Relaxed structures: BiSbTe3

In BiSbTe3, one Bi atom in 7 was replaced by Si or Ti. All runs used one cell of 35 atoms, in which the atoms and the lattice relaxed.

Si substituting for Bi in BiSbTe3 (R3m), 1 in 7, relaxed in PBE+D3(BJ) (VASP):
{"group": "R3", "cell": {"a": 11.352, "c": 30.154}, "sites": [["Bi", "9b", 0.0485, 0.241, 0.6965], ["Bi", "9b", 0.1448, 0.7207, 0.0294], ["Sb", "3a", 0, 0, 0.8287], ["Sb", "9b", 0.0392, 0.2376, 0.4935], ["Sb", "9b", 0.141, 0.7126, 0.8291], ["Si", "3a", 0, 0, 0.0219], ["Te", "3a", 0, 0, 0.2187], ["Te", "3a", 0, 0, 0.4299], ["Te", "3a", 0, 0, 0.6373], ["Te", "9b", 0.0459, 0.231, 0.0969], ["Te", "9b", 0.0481, 0.2395, 0.8845], ["Te", "9b", 0.0515, 0.2397, 0.3033], ["Te", "9b", 0.14, 0.7095, 0.2179], ["Te", "9b", 0.1435, 0.7161, 0.4308], ["Te", "9b", 0.1575, 0.7111, 0.6392]]}

Ti substituting for Bi in BiSbTe3 (R3m), 1 in 7, spin-polarized, relaxed in PBE+D3(BJ) (VASP):
{"group": "R3", "cell": {"a": 11.399, "c": 29.902}, "sites": [["Bi", "9b", 0.0497, 0.8094, 0.2098], ["Bi", "9b", 0.1424, 0.4261, 0.5429], ["Sb", "3a", 0, 0, 0.7437], ["Sb", "9b", 0.0491, 0.8101, 0.41], ["Sb", "9b", 0.142, 0.4288, 0.7435], ["Te", "3a", 0, 0, 0.1416], ["Te", "3a", 0, 0, 0.3533], ["Te", "3a", 0, 0, 0.9351], ["Te", "9b", 0.042, 0.8307, 0.5945], ["Te", "9b", 0.0425, 0.8059, 0.0208], ["Te", "9b", 0.0493, 0.8106, 0.8079], ["Te", "9b", 0.1429, 0.4281, 0.3536], ["Te", "9b", 0.1441, 0.4275, 0.9357], ["Te", "9b", 0.1565, 0.4453, 0.1449], ["Ti", "3a", 0, 0, 0.5357]]}
